Computed properties of Hg3Zn4Se7 (I-4m2)

Hg3Zn4Se7 was derived from Hg3Zn4S7 (I-4m2; itself made from ZnS by substitution) by replacing S by Se.

The geometry is from r2SCAN (our DFT code, 500 eV cutoff) under symmetry constraints. Single-point runs followed with the hybrid HSE06 (VASP).

Computing times, on virtual CPUs of a shared AMD EPYC server
Method | k-points | One run
r2SCAN (our DFT code) | 6×6×6 | 3.5 min on 1 CPU
TASK (VASP) | 6×6×6 | not given
HSE06 (VASP) | 3×3×3 | not given
r2SCANh+SOC (our DFT code) | 3×3×3 | 4 min on 12 CPUs
One run is the wall time to compute the 14-atom cell from scratch, at fixed geometry with those k-points, plus any analysis of its bands, orbitals and charges, which differs between methods.

Spin-orbit coupling is left out of the properties listed below, though the crystal holds Hg. For the thermal conductivity, force constants were fitted to randomly displaced supercells, with k-meshes of their own, for the phonons' Boltzmann equation with three-phonon, four-phonon and isotope scattering. The crystal is perfect, ordered and at its 0 K volume, and conduction and scattering by electrons are left out. With r2SCAN or PBEsol, half of about 90 measured crystals came within a fifth and nine in ten within a factor of 2, not counting the softest and most anharmonic, for which no value is given. Heat that tunnels between modes is added, by Wigner's formula. Where a gap was too narrow for Born charges, long-range dipole forces are left out, which in tests changed a value by up to about 10%. A random alloy can conduct several times less than an ordered one, and tens of times less if its masses differ widely. A learned potential lacks long-range dipole forces, and is typically 10 to 25% from DFT.

Property | Method and value
Band gap (eV) | r2SCAN gives 0.51, HSE06 gives 1.07
Formation energy (eV/atom) | r2SCAN gives −0.576
Volume per atom (Å³) | r2SCAN gives 25.45
Mean lattice thermal conductivity at 300 K (W/(m K)) | r2SCAN gives 1.69

In r2SCAN the gap is direct; the valence edge is mainly Se p; the conduction edge is mainly Hg s, Zn s and Se s. LDA in our DFT code disagrees on the band gap, giving 0.00 eV. PBEsol in the program VASP disagrees on the band gap, giving 0.03 eV.

At 0 K, r2SCAN finds no imaginary vibration at the zone centre.

{"space_group": "I-4m2 (No. 119)", "abc_angstrom": [4.135, 4.135, 41.663], "angles": [90, 90, 90], "sites": [["Se", "4f", 0.5, 0, 0.0402], ["Se", "4f", 0, 0.5, 0.1047], ["Se", "4f", 0.5, 0, 0.185], ["Se", "2c", 0, 0.5, 0.25], ["Zn", "4e", 0, 0, 0.4276], ["Zn", "4e", 0, 0, 0.2827], ["Hg", "2a", 0, 0, 0], ["Hg", "4e", 0, 0, 0.1449]]}